Crystal record: RuIr2Ni (P3m1)

RuIr2Ni was built from RuCo2Ni (P3m1; itself made from Co by substitution) by replacing Co by Ir.

Method
VASP relaxed the cell in PBEsol, with PBE PAW potentials (Ni, Ru_pv, Ir), a 450 eV cutoff, Gaussian smearing of 0.1 eV. A copy was also relaxed with the machine-learned potential MACE-MPA-0.

Computing times, on virtual CPUs of a shared server
Method | k-points | One run
PBEsol (VASP) | 17×17×5 | not given
r2SCAN (GPAW) | 17×17×5 | 5.1 min on 4 CPUs
MACE-MPA-0 | n/a | under 1 s on 1 CPU
One run is the wall time to compute the 4-atom cell from scratch, at fixed geometry with those k-points, plus any analysis of its bands, orbitals and charges, which differs between methods.

The properties listed below are for a state with no moment on Ni. The plasma energy is the unscreened one, from the bands' slopes on the Fermi surface, which was sampled on a fine grid of its own, and not on the k-mesh. It is not the plasmon's energy, which is shifted by transitions between bands. Among metals that have been measured, Drude fits to optical data mostly come within 10% of such values for simple and noble metals. They are up to about 40% lower for transition metals and their compounds, and lower still for strongly correlated ones. The mean over directions is a root mean square. Spin-orbit coupling can matter with Ir: in tests on metals with 5d elements, it lowered the plasma energy by 5% typically and 17% at most. The product ρλ of resistivity and mean free path follows from the Fermi surface alone, which was sampled on a fine grid of its own, and not on the k-mesh. It assumes one mean free path λ for all electrons, and gives neither ρ nor λ by itself. The smaller it is, the less resistivity a thin film's or wire's surfaces add. As a guide to real films it is rough: among metals that have been measured, fits to resistivity against thickness match it for some, and are larger for most, at times tenfold. The mean over directions is a harmonic one. Spin-orbit coupling can matter with Ir: in tests on W and Pt, it raised ρλ by 10 to 25%.

Structure
{"space_group": "P3m1 (No. 156)", "abc_angstrom": [2.689, 2.689, 8.394], "angles": [90, 90, 120], "sites": [["Ir", "1b", 0.3333, 0.6667, 0.6152], ["Ir", "1c", 0.6667, 0.3333, 0.8802], ["Ni", "1c", 0.6667, 0.3333, 0.3712], ["Ru", "1b", 0.3333, 0.6667, 0.1335]]}

Stability
At 0 K, PBEsol finds no imaginary vibration at the zone centre. In PBEsol it is unstable against its elements.

Properties
Formation energy (eV/atom): PBEsol gives 0.069, MACE-MPA-0 gives 0.064
Volume per atom (Å³): PBEsol gives 13.14, MACE-MPA-0 gives 13.55
Drude plasma energy (mean over directions), in eV: PBEsol gives 6.66
Resistivity times mean free path, ρλ (mean over directions), in 10⁻¹⁶ Ω m²: PBEsol gives 5.36

It has no band gap in PBEsol, and the states at the Fermi level are mainly Ir d, Ni d and Ru d.